Computed properties of RuPtCo4Si6 (I-42m)

This crystal was built from PtNi2Si3 (P-4m2; itself made from NiSi2 by substitution) by replacing 50% of the Pt by Ru in an ordered pattern, then replacing Ni by Co.

Method
VASP relaxed the cell in LDA, with PBE PAW potentials (Si, Co, Ru_pv, Pt), a 450 eV cutoff, Gaussian smearing of 0.1 eV. A copy was also relaxed with the machine-learned potential PET-OMat-S.

Computing times, on virtual CPUs of a shared Intel Xeon (Granite Rapids) server
Method | k-points | One run
LDA (VASP) | 6×6×6 | not given
r2SCAN (our DFT code) | 6×6×6 | 5.9 min on 1 CPU
PET-OMat-S | n/a | under 1 s on 1 CPU
One run is the wall time to compute the 12-atom cell from scratch, at fixed geometry with those k-points, plus any analysis of its bands, orbitals and charges, which differs between methods.

The density of states is a broadened average over interpolated bands, and can be 20% or more from the value at the Fermi level itself. The properties listed below are for a state with no moment on Co.

Structure
The crystal is tetragonal, I-42m (No. 121), with a = 5.279 Å, c = 11.123 Å. Its sites are Si 4d (0, 1/2, 1/4), 4c (0, 1/2, 0), 4e (0, 0, 0.2506); Co 8i (0.245, 0.245, 0.1323); Ru 2a (0, 0, 0); Pt 2b (0, 0, 1/2).

Properties
Property | LDA | PET-OMat-S
Formation energy (eV/atom) | −0.412 | −0.315
Volume per atom (Å³) | 12.91 | 13.51
Bulk modulus (GPa) | n/a | 179
Density of states within 0.4 eV of E_F (states/eV per atom) | 0.65 | n/a

It has no band gap in LDA, and the states at the Fermi level are mainly Co d and Ru d.

Stability
At 0 K, PET-OMat-S finds no imaginary vibration in a supercell of 48 atoms.